Relaxed structures: HfPtSSe3

Shear strain was applied to HfPtSSe3 between [11-20] and [0001]. The strain is the decrease of the right angle between them, in hundredths of a radian. Only the atoms relaxed in the strained cells.

HfPtSSe3 (P3m1), +1.5% shear strain between [11-20] and [0001], relaxed in PBE+D3(BJ) (GPAW):
6
Lattice="1.8459 0.0138 3.1972 1.8459 0.0138 -3.1972 0.084 11.1659 0" pbc="T T T"
Se 1.891 4.289 -1.066
S 1.945 9.692 -1.065
Pt 3.729 5.623 0
Hf 0.089 11.077 0
Se 1.842 1.549 1.066
Se 1.874 6.934 1.065

HfPtSSe3 (P3m1), +3% shear strain between [11-20] and [0001], relaxed in PBE+D3(BJ) (GPAW):
6
Lattice="1.8459 0.0276 3.1972 1.8459 0.0276 -3.1972 0.168 11.1659 0" pbc="T T T"
Se 1.935 4.302 -1.067
S 2.045 9.708 -1.063
Pt 3.764 5.65 -0.002
Hf 0.18 11.078 0.002
Se 1.839 1.563 1.067
Se 1.901 6.946 1.063

HfPtSSe3 (P3m1), +4.5% shear strain between [11-20] and [0001], relaxed in PBE+D3(BJ) (GPAW):
6
Lattice="1.8459 0.0414 3.1972 1.8459 0.0414 -3.1972 0.2519 11.1659 0" pbc="T T T"
Se 1.976 4.314 -1.07
S 2.148 9.725 -1.059
Pt 3.797 5.675 -0.005
Hf 0.273 11.08 0.004
Se 1.839 1.578 1.07
Se 1.925 6.957 1.06
